Relaxed structures: In3Sb3SeTe8

Biaxial strain was applied to In3Sb3SeTe8 in the (001) plane. Positive strain is tensile. Indices refer to the conventional cell of the ordered crystal (Cm). The atoms and the rest of the lattice relaxed, so that the only stress is the imposed one.

In3Sb3SeTe8 (Cm), -1.6% biaxial strain in the (001) plane, relaxed in PBE+D3(BJ) (VASP):
{"group": "Cm", "cell": {"a": 21.47, "b": 4.193, "c": 11.15, "beta": 116.57}, "sites": [["In", "2a", 0.2351, 0.5, 0.7958], ["In", "2a", 0.2654, 0, 0.1978], ["In", "2a", 0.3957, 0, 0.7981], ["Sb", "2a", 0.0664, 0, 0.8014], ["Sb", "2a", 0.1009, 0.5, 0.1977], ["Sb", "2a", 0.4326, 0.5, 0.1943], ["Se", "2a", 0.3128, 0.5, 0.6598], ["Te", "2a", 0.0273, 0.5, 0.3699], ["Te", "2a", 0.1408, 0, 0.6343], ["Te", "2a", 0.1718, 0.5, 0.0023], ["Te", "2a", 0.1953, 0, 0.3711], ["Te", "2a", 0.329, 0, 0.991], ["Te", "2a", 0.359, 0.5, 0.3615], ["Te", "2a", 0.4708, 0, 0.6318], ["Te", "2a", 0.4971, 0.5, 0.9933]]}

In3Sb3SeTe8 (Cm), -0.8% biaxial strain in the (001) plane, relaxed in PBE+D3(BJ) (VASP):
{"group": "Cm", "cell": {"a": 21.645, "b": 4.227, "c": 11.093, "beta": 117.04}, "sites": [["In", "2a", 0.2353, 0.5, 0.7945], ["In", "2a", 0.2656, 0, 0.1992], ["In", "2a", 0.3953, 0, 0.7974], ["Sb", "2a", 0.0665, 0, 0.802], ["Sb", "2a", 0.101, 0.5, 0.1975], ["Sb", "2a", 0.4326, 0.5, 0.1946], ["Se", "2a", 0.3126, 0.5, 0.6585], ["Te", "2a", 0.0274, 0.5, 0.3696], ["Te", "2a", 0.1406, 0, 0.6345], ["Te", "2a", 0.1723, 0.5, 0.0029], ["Te", "2a", 0.1951, 0, 0.3714], ["Te", "2a", 0.3289, 0, 0.9907], ["Te", "2a", 0.3593, 0.5, 0.3621], ["Te", "2a", 0.471, 0, 0.6322], ["Te", "2a", 0.4967, 0.5, 0.9931]]}

In3Sb3SeTe8 (Cm), +0.8% biaxial strain in the (001) plane, relaxed in PBE+D3(BJ) (VASP):
{"group": "Cm", "cell": {"a": 21.994, "b": 4.295, "c": 10.948, "beta": 117.94}, "sites": [["In", "2a", 0.2355, 0.5, 0.7919], ["In", "2a", 0.2661, 0, 0.2017], ["In", "2a", 0.3944, 0, 0.7957], ["Sb", "2a", 0.0664, 0, 0.8022], ["Sb", "2a", 0.1014, 0.5, 0.1979], ["Sb", "2a", 0.4328, 0.5, 0.1956], ["Se", "2a", 0.312, 0.5, 0.6553], ["Te", "2a", 0.0277, 0.5, 0.3705], ["Te", "2a", 0.14, 0, 0.6336], ["Te", "2a", 0.1729, 0.5, 0.0035], ["Te", "2a", 0.1951, 0, 0.3731], ["Te", "2a", 0.3287, 0, 0.9905], ["Te", "2a", 0.36, 0.5, 0.3643], ["Te", "2a", 0.471, 0, 0.6316], ["Te", "2a", 0.496, 0.5, 0.9927]]}

In3Sb3SeTe8 (Cm), +1.6% biaxial strain in the (001) plane, relaxed in PBE+D3(BJ) (VASP):
{"group": "Cm", "cell": {"a": 22.169, "b": 4.33, "c": 10.867, "beta": 118.35}, "sites": [["In", "2a", 0.106, 0.5, 0.2051], ["In", "2a", 0.2338, 0.5, 0.7972], ["In", "2a", 0.2644, 0, 0.2092], ["Sb", "2a", 0.067, 0, 0.8038], ["Sb", "2a", 0.3985, 0, 0.8017], ["Sb", "2a", 0.4337, 0.5, 0.198], ["Se", "2a", 0.1882, 0, 0.3463], ["Te", "2a", 0.0043, 0, 0.0074], ["Te", "2a", 0.029, 0.5, 0.3687], ["Te", "2a", 0.1399, 0, 0.6349], ["Te", "2a", 0.1712, 0.5, 0.0094], ["Te", "2a", 0.3049, 0.5, 0.6262], ["Te", "2a", 0.3268, 0, 0.9965], ["Te", "2a", 0.3601, 0.5, 0.3668], ["Te", "2a", 0.4721, 0, 0.6288]]}

In3Sb3SeTe8 (Cm), +1.6% biaxial strain in the (001) plane, other dimensions held, relaxed in PBE+D3(BJ) (VASP):
{"group": "Cm", "cell": {"a": 22.169, "b": 4.33, "c": 11.062, "beta": 117.89}, "sites": [["In", "2a", 0.1053, 0.5, 0.202], ["In", "2a", 0.2345, 0.5, 0.7991], ["In", "2a", 0.2642, 0, 0.2071], ["Sb", "2a", 0.0674, 0, 0.8064], ["Sb", "2a", 0.3993, 0, 0.8041], ["Sb", "2a", 0.4334, 0.5, 0.1968], ["Se", "2a", 0.1868, 0, 0.3397], ["Te", "2a", 0.0036, 0, 0.0068], ["Te", "2a", 0.0282, 0.5, 0.3639], ["Te", "2a", 0.1409, 0, 0.641], ["Te", "2a", 0.1711, 0.5, 0.0094], ["Te", "2a", 0.3062, 0.5, 0.6315], ["Te", "2a", 0.3269, 0, 0.9962], ["Te", "2a", 0.3589, 0.5, 0.3625], ["Te", "2a", 0.4732, 0, 0.6336]]}
